Relaxed structures: MnFe7

Films of MnFe7 with (100) faces were cut to different thicknesses. Each has the bulk's composition, and bare surfaces. Indices refer to the conventional cell of the ordered crystal (I4/mmm). On the cubic axes of the simpler crystal in which Mn and Fe aren't told apart, (100) is of the type {110}. The in-plane lattice was held at the bulk's, and all atoms relaxed.

MnFe7 (I4/mmm), spin-polarized, relaxed in r2SCAN (doubtful):
{"group": "I4/mmm", "cell": {"a": 4.095, "c": 11.615}, "sites": [["Fe", "2b", 0, 0, 0.5], ["Fe", "4e", 0, 0, 0.2483], ["Fe", "8g", 0, 0.5, 0.1295], ["Mn", "2a", 0, 0, 0]]}

The (100) surface of MnFe7 (I4/mmm), 3.9 Å film, spin-polarized, relaxed in PBEsol (doubtful):
16
Lattice="11.1185 0 0 0 3.9417 0 0 0 14.9708" pbc="T T F"
Fe 0 1.971 6.362
Fe 2.783 1.971 6.485
Mn 5.559 1.971 6.468
Fe 8.336 1.971 6.485
Fe 1.392 0 6.568
Fe 4.191 0 6.632
Fe 6.928 0 6.632
Fe 9.726 0 6.568
Fe 1.368 1.971 8.339
Fe 9.75 1.971 8.339
Fe 4.167 1.971 8.403
Fe 6.951 1.971 8.403
Mn 0 0 8.503
Fe 2.776 0 8.486
Fe 8.342 0 8.486
Fe 5.559 0 8.608

The (100) surface of MnFe7 (I4/mmm), 5.9 Å film, spin-polarized, relaxed in PBEsol (doubtful):
24
Lattice="11.1185 0 0 0 3.9417 0 0 0 16.9416" pbc="T T F"
Fe 1.379 0 6.531
Fe 4.149 0 6.523
Fe 6.97 0 6.523
Fe 9.74 0 6.531
Fe 0 1.971 6.513
Fe 2.772 1.971 6.494
Mn 5.559 1.971 6.548
Fe 8.346 1.971 6.494
Mn 0 0 8.471
Fe 2.768 0 8.471
Fe 5.559 0 8.471
Fe 8.351 0 8.471
Fe 1.369 1.971 8.471
Fe 4.121 1.971 8.471
Fe 6.997 1.971 8.471
Fe 9.75 1.971 8.471
Fe 1.379 0 10.411
Fe 4.149 0 10.419
Fe 6.97 0 10.419
Fe 9.74 0 10.411
Fe 0 1.971 10.429
Fe 2.772 1.971 10.448
Mn 5.559 1.971 10.393
Fe 8.346 1.971 10.448

The (100) surface of MnFe7 (I4/mmm), 5.9 Å film, spin-polarized, relaxed in r2SCAN (doubtful):
24
Lattice="11.4167 0 0 0 4.0182 0 0 0 16.9416" pbc="T T F"
Mn 5.708 2.009 6.137
Fe 1.432 0 6.345
Fe 9.984 0 6.345
Fe 2.84 2.009 6.41
Fe 8.576 2.009 6.41
Fe 4.204 0 6.545
Fe 7.212 0 6.545
Fe 0 2.009 6.559
Mn 0 0 8.471
Fe 2.804 0 8.471
Fe 5.708 0 8.471
Fe 8.612 0 8.471
Fe 1.478 2.009 8.471
Fe 4.294 2.009 8.471
Fe 7.122 2.009 8.471
Fe 9.938 2.009 8.471
Fe 4.204 0 10.397
Fe 7.212 0 10.397
Fe 0 2.009 10.382
Fe 2.84 2.009 10.532
Fe 8.576 2.009 10.532
Fe 1.432 0 10.597
Fe 9.984 0 10.597
Mn 5.708 2.009 10.804

The (100) surface of MnFe7 (I4/mmm), 7.9 Å film, spin-polarized, relaxed in PBEsol:
32
Lattice="11.1185 0 0 0 3.9417 0 0 0 18.9125" pbc="T T F"
Fe 1.374 0 6.545
Fe 4.164 0 6.538
Fe 6.954 0 6.538
Fe 9.744 0 6.545
Fe 0 1.971 6.54
Fe 2.782 1.971 6.535
Mn 5.559 1.971 6.509
Fe 8.337 1.971 6.535
Mn 0 0 8.483
Fe 2.776 0 8.475
Fe 5.559 0 8.469
Fe 8.343 0 8.475
Fe 1.379 1.971 8.476
Fe 4.176 1.971 8.484
Fe 6.943 1.971 8.484
Fe 9.739 1.971 8.476
Fe 1.383 0 10.429
Fe 4.18 0 10.437
Fe 6.938 0 10.437
Fe 9.735 0 10.429
Fe 0 1.971 10.444
Fe 2.784 1.971 10.437
Mn 5.559 1.971 10.429
Fe 8.335 1.971 10.437
Mn 0 0 12.403
Fe 2.778 0 12.378
Fe 5.559 0 12.372
Fe 8.341 0 12.378
Fe 1.395 1.971 12.374
Fe 4.185 1.971 12.368
Fe 6.933 1.971 12.368
Fe 9.723 1.971 12.374

The (100) surface of MnFe7 (I4/mmm), 7.9 Å film, spin-polarized, relaxed in r2SCAN (doubtful):
32
Lattice="11.4167 0 0 0 4.0182 0 0 0 18.9125" pbc="T T F"
Mn 5.708 2.009 5.837
Fe 1.462 0 6.332
Fe 9.955 0 6.332
Fe 2.861 2.009 6.316
Fe 8.555 2.009 6.316
Fe 0 2.009 6.482
Fe 4.275 0 6.556
Fe 7.142 0 6.556
Fe 4.301 2.009 8.327
Fe 7.116 2.009 8.327
Mn 0 0 8.423
Fe 2.822 0 8.438
Fe 8.595 0 8.438
Fe 1.499 2.009 8.4
Fe 9.918 2.009 8.4
Fe 5.708 0 8.534
Fe 0 2.009 10.378
Fe 4.209 0 10.512
Fe 7.207 0 10.512
Fe 2.887 2.009 10.474
Mn 5.708 2.009 10.49
Fe 8.53 2.009 10.474
Fe 1.407 0 10.585
Fe 10.009 0 10.585
Fe 5.708 0 12.43
Fe 1.434 2.009 12.356
Fe 9.983 2.009 12.356
Fe 2.847 0 12.597
Fe 8.57 0 12.597
Fe 4.246 2.009 12.58
Fe 7.17 2.009 12.58
Mn 0 0 13.075

The (100) surface of MnFe7 (I4/mmm), 9.9 Å film, spin-polarized, relaxed in PBEsol:
40
Lattice="11.1185 0 0 0 3.9417 0 0 0 20.8833" pbc="T T F"
Fe 1.374 0 6.542
Fe 4.163 0 6.535
Fe 6.956 0 6.535
Fe 9.745 0 6.542
Fe 0 1.971 6.529
Fe 2.782 1.971 6.528
Mn 5.559 1.971 6.494
Fe 8.337 1.971 6.528
Mn 0 0 8.481
Fe 2.777 0 8.482
Fe 5.559 0 8.476
Fe 8.342 0 8.482
Fe 1.381 1.971 8.483
Fe 4.177 1.971 8.488
Fe 6.941 1.971 8.488
Fe 9.738 1.971 8.483
Fe 1.376 0 10.442
Fe 4.181 0 10.442
Fe 6.937 0 10.442
Fe 9.743 0 10.442
Fe 0 1.971 10.442
Fe 2.79 1.971 10.442
Mn 5.559 1.971 10.442
Fe 8.328 1.971 10.442
Mn 0 0 12.403
Fe 2.777 0 12.401
Fe 5.559 0 12.407
Fe 8.342 0 12.401
Fe 1.381 1.971 12.4
Fe 4.177 1.971 12.395
Fe 6.941 1.971 12.395
Fe 9.738 1.971 12.4
Fe 1.374 0 14.341
Fe 4.163 0 14.349
Fe 6.956 0 14.349
Fe 9.745 0 14.341
Fe 0 1.971 14.354
Fe 2.782 1.971 14.356
Mn 5.559 1.971 14.39
Fe 8.337 1.971 14.356

The (100) surface of MnFe7 (I4/mmm), 9.9 Å film, spin-polarized, relaxed in r2SCAN (doubtful):
40
Lattice="11.4167 0 0 0 4.0182 0 0 0 20.8833" pbc="T T F"
Mn 5.708 2.009 5.812
Fe 1.466 0 6.264
Fe 9.951 0 6.264
Fe 2.859 2.009 6.292
Fe 8.558 2.009 6.292
Fe 4.269 0 6.498
Fe 7.148 0 6.498
Fe 0 2.009 6.459
Mn 0 0 8.336
Fe 4.296 2.009 8.29
Fe 7.121 2.009 8.29
Fe 2.824 0 8.38
Fe 8.592 0 8.38
Fe 1.49 2.009 8.381
Fe 9.927 2.009 8.381
Fe 5.708 0 8.467
Fe 1.446 0 10.442
Fe 4.215 0 10.442
Fe 7.201 0 10.442
Fe 9.971 0 10.442
Fe 0 2.009 10.442
Fe 2.886 2.009 10.442
Mn 5.708 2.009 10.442
Fe 8.531 2.009 10.442
Fe 5.708 0 12.417
Mn 0 0 12.548
Fe 2.824 0 12.503
Fe 8.592 0 12.503
Fe 1.49 2.009 12.502
Fe 9.927 2.009 12.502
Fe 4.296 2.009 12.593
Fe 7.121 2.009 12.593
Fe 4.269 0 14.385
Fe 7.148 0 14.385
Fe 0 2.009 14.425
Fe 1.466 0 14.619
Fe 9.951 0 14.619
Fe 2.859 2.009 14.591
Fe 8.558 2.009 14.591
Mn 5.708 2.009 15.071
